Cs3RbAu4 (Pm-3m)

The starting structure is a calculated one from the Alexandria database (agm003562802).

VASP relaxed the cell in HSE06, with PBE PAW potentials (Rb_sv, Cs_sv, Au), a 450 eV cutoff, Gaussian smearing of 0.02 eV, 25% exact exchange screened at 0.2 1/Å, and energies, forces and stresses corrected to twice the k-points along each axis by r2SCAN's change. A copy was also relaxed with r2SCAN (VASP) and the machine-learned potential PET-MAD-S 1.6.

Computing times, on virtual CPUs of a shared Intel Xeon server
Method | k-points | One run
HSE06 (VASP) | 3×3×3 | 6 min on 6 CPUs
r2SCAN (VASP) | 4×4×4 | 3 min on 1 CPU
mBJ (VASP) | 4×4×4 | 4 min on 1 CPU
r2SCAN-L (VASP) | 4×4×4 | 5.7 min on 6 CPUs
B3PW91 (VASP) | 2×2×2 | 2.8 min on 4 CPUs
PET-MAD-S 1.6 | n/a | under 1 s on 1 CPU
One run is the wall time to compute the 8-atom cell from scratch, at fixed geometry with those k-points, plus any analysis of its bands, orbitals and charges, which differs between methods. Semilocal runs correct the energies, forces and stresses of HSE06 (VASP) and B3PW91 (VASP) for a coarse k-mesh, and a single run's time leaves them out.

Property | HSE06 | r2SCAN | PET-MAD-S 1.6
Band gap (eV) | 2.31 | 1.97 | n/a
Formation energy (eV/atom) | −0.238 | −0.296 | −0.262
Volume per atom (Å³) | 50.53 | 46.85 | 45.14
Bulk modulus (GPa) | n/a | n/a | 11
Harmonic-mean electron mass (m_e) | n/a | 0.366 | n/a
Harmonic-mean hole mass (m_e) | n/a | 0.56 | n/a

In HSE06 the gap is direct. Local-orbital PBEsol+D3 in the program SIESTA disagrees on the formation energy, giving 0.205 eV/atom. LDA in the program GPAW disagrees on the band gap, giving 1.10 eV.

At 0 K, PBEsol in the program VASP finds a vibration that is very soft or unstable, though r2SCAN finds no imaginary vibration at the zone centre.

The crystal is cubic (Pm-3m). Its primitive cell in extended XYZ format, in Å:
8
Lattice="7.394 0 0 0 7.394 0 0 0 7.394" pbc="T T T"
Rb 0 0 0
Cs 0 3.697 3.697
Cs 3.697 0 3.697
Cs 3.697 3.697 0
Au 3.697 3.697 3.697
Au 3.697 0 0
Au 0 3.697 0
Au 0 0 3.697